Relaxed structures: Co3Se4

Films of Co3Se4 with (001) faces were cut to different thicknesses. Each has the bulk's composition, and bare surfaces. The in-plane lattice was held at the bulk's, and all atoms relaxed.

Co3Se4 (C2/m), spin-polarized, relaxed in PBEsol (VASP):
{"group": "C2/m", "cell": {"a": 11.535, "b": 3.518, "c": 6.05, "beta": 119.26}, "sites": [["Co", "2b", 0, 0.5, 0], ["Co", "4i", 0.237, 0, 0.7182], ["Se", "4i", 0.1202, 0.5, 0.4545], ["Se", "4i", 0.1338, 0, 0.9763]]}

Co3Se4 (C2/m), spin-polarized, relaxed in LDA (SIESTA):
{"group": "C2/m", "cell": {"a": 11.601, "b": 3.525, "c": 6.052, "beta": 119.34}, "sites": [["Co", "2b", 0, 0.5, 0], ["Co", "4i", 0.2384, 0, 0.7187], ["Se", "4i", 0.1201, 0.5, 0.4552], ["Se", "4i", 0.1331, 0, 0.9744]]}

The (001) surface of Co3Se4 (C2/m), 5.3 Å film, spin-polarized, relaxed in PBEsol (VASP):
7
Lattice="3.5178 0 0 -1.7589 5.7675 0 0 0 17.7976" pbc="T T F"
Se 0 2.048 6.681
Se 1.759 4.185 8.133
Co 0 0.555 8.278
Co 0 2.809 8.899
Co 0 5.063 9.52
Se 1.759 1.434 9.665
Se 0 3.571 11.117

The (001) surface of Co3Se4 (C2/m), 5.3 Å film, spin-polarized, relaxed in LDA (SIESTA):
7
Lattice="3.525 0 0 -1.7625 5.8019 0 0 0 17.7976" pbc="T T F"
Se 0 2 6.688
Se 1.762 4.209 8.088
Co 0 0.56 8.338
Co 0 2.826 8.899
Co 0 5.093 9.459
Se 1.762 1.443 9.71
Se 0 3.652 11.109

The (001) surface of Co3Se4 (C2/m), 10.6 Å film, spin-polarized, relaxed in PBEsol (VASP):
14
Lattice="3.5178 0 0 -1.7589 5.7675 0 0 0 23.0751" pbc="T T F"
Se 0 2.596 6.623
Co 0 0.651 7.691
Se 1.759 4.369 8.686
Co 0 2.875 8.948
Se 1.759 1.124 9.025
Co 0 4.976 10.42
Se 0 2.809 11.316
Se 1.759 5.619 11.76
Co 1.759 3.452 12.655
Se 1.759 1.536 14.05
Co 1.759 5.553 14.127
Se 0 4.059 14.389
Co 0 2.009 15.384
Se 0 0.065 16.452

The (001) surface of Co3Se4 (C2/m), 10.6 Å film, spin-polarized, relaxed in LDA (SIESTA):
14
Lattice="3.525 0 0 -1.7625 5.8019 0 0 0 23.0751" pbc="T T F"
Se 0 2.595 6.599
Co 0 0.669 7.711
Se 1.762 4.397 8.657
Co 0 2.905 8.933
Se 1.762 1.14 9.05
Co 0 4.99 10.424
Se 0 2.828 11.312
Se 1.762 5.65 11.763
Co 1.762 3.488 12.651
Se 1.762 1.536 14.025
Co 1.762 5.573 14.142
Se 0 4.081 14.418
Co 0 2.007 15.364
Se 0 0.081 16.476

The (001) surface of Co3Se4 (C2/m), 15.8 Å film, spin-polarized, relaxed in PBEsol (VASP):
21
Lattice="3.5178 0 0 -1.7589 5.7675 0 0 0 28.3527" pbc="T T F"
Se 0 2.621 6.613
Co 0 0.671 7.671
Se 1.759 4.384 8.685
Co 0 2.873 8.949
Se 1.759 1.144 9.023
Co 0 4.988 10.396
Se 0 2.823 11.311
Se 1.759 5.572 11.768
Co 1.759 3.418 12.686
Se 1.759 1.461 14.054
Co 1.759 5.619 14.176
Se 0 4.009 14.298
Co 0 2.052 15.667
Se 1.759 5.665 16.585
Se 1.759 2.646 17.042
Co 1.759 0.481 17.957
Se 0 4.325 19.33
Co 1.759 2.596 19.404
Se 0 1.086 19.667
Co 1.759 4.798 20.682
Se 1.759 2.848 21.74

The (001) surface of Co3Se4 (C2/m), 15.8 Å film, spin-polarized, relaxed in LDA (SIESTA) (doubtful):
21
Lattice="3.525 0 0 -1.7625 5.8019 0 0 0 28.3527" pbc="T T F"
Se 0 2.588 6.602
Co 0 0.669 7.722
Se 1.762 4.395 8.659
Co 0 2.905 8.937
Se 1.762 1.139 9.062
Co 0 4.981 10.418
Se 0 2.809 11.314
Se 1.762 5.601 11.777
Co 1.762 3.445 12.68
Se 1.762 1.468 14.049
Co 1.762 5.652 14.176
Se 0 4.034 14.304
Co 0 2.057 15.673
Se 1.762 5.703 16.576
Se 1.762 2.693 17.039
Co 1.762 0.522 17.934
Se 0 4.364 19.291
Co 1.762 2.598 19.416
Se 0 1.107 19.694
Co 1.762 4.833 20.63
Se 1.762 2.914 21.751
